Relaxed structures: AgCu2Al2

In AgCu2Al2, one Al atom in 14 (next to 3 Ag, 6 Al and 3 Cu) was replaced by Ga or Hg. All runs used one cell of 35 atoms, in which the atoms and the lattice relaxed.

Ga substituting for Al (next to 3 Ag, 6 Al and 3 Cu) in AgCu2Al2 (R3m), 1 in 14, relaxed in PBE (VASP):
{"group": "R3", "cell": {"a": 7.484, "c": 31.892}, "sites": [["Ag", "3a", 0, 0, 0.2294], ["Ag", "9b", 0.048, 0.8091, 0.8969], ["Ag", "9b", 0.1422, 0.4288, 0.2292], ["Al", "3a", 0, 0, 0.0294], ["Al", "9b", 0.0475, 0.81, 0.4906], ["Al", "9b", 0.0475, 0.8098, 0.6959], ["Al", "9b", 0.1428, 0.4293, 0.8241], ["Al", "9b", 0.1437, 0.4281, 0.0292], ["Cu", "3a", 0, 0, 0.4267], ["Cu", "3a", 0, 0, 0.6333], ["Cu", "9b", 0.046, 0.808, 0.0936], ["Cu", "9b", 0.0499, 0.811, 0.3002], ["Cu", "9b", 0.1393, 0.4245, 0.4262], ["Cu", "9b", 0.1425, 0.4278, 0.6337], ["Ga", "3a", 0, 0, 0.823]]}

Hg substituting for Al (next to 3 Ag, 6 Al and 3 Cu) in AgCu2Al2 (R3m), 1 in 14, relaxed in PBE (VASP):
{"group": "R3", "cell": {"a": 7.517, "c": 31.993}, "sites": [["Ag", "3a", 0, 0, 0.3418], ["Ag", "9b", 0.0446, 0.2373, 0.0094], ["Ag", "9b", 0.1408, 0.7154, 0.3389], ["Al", "3a", 0, 0, 0.5419], ["Al", "9b", 0.0424, 0.2324, 0.4138], ["Al", "9b", 0.0544, 0.2394, 0.2098], ["Al", "9b", 0.1433, 0.7102, 0.7476], ["Al", "9b", 0.1445, 0.7136, 0.5418], ["Cu", "3a", 0, 0, 0.1452], ["Cu", "3a", 0, 0, 0.9382], ["Cu", "9b", 0.0504, 0.2412, 0.6039], ["Cu", "9b", 0.0507, 0.262, 0.8135], ["Cu", "9b", 0.1374, 0.7076, 0.1446], ["Cu", "9b", 0.148, 0.7238, 0.9379], ["Hg", "3a", 0, 0, 0.7494]]}
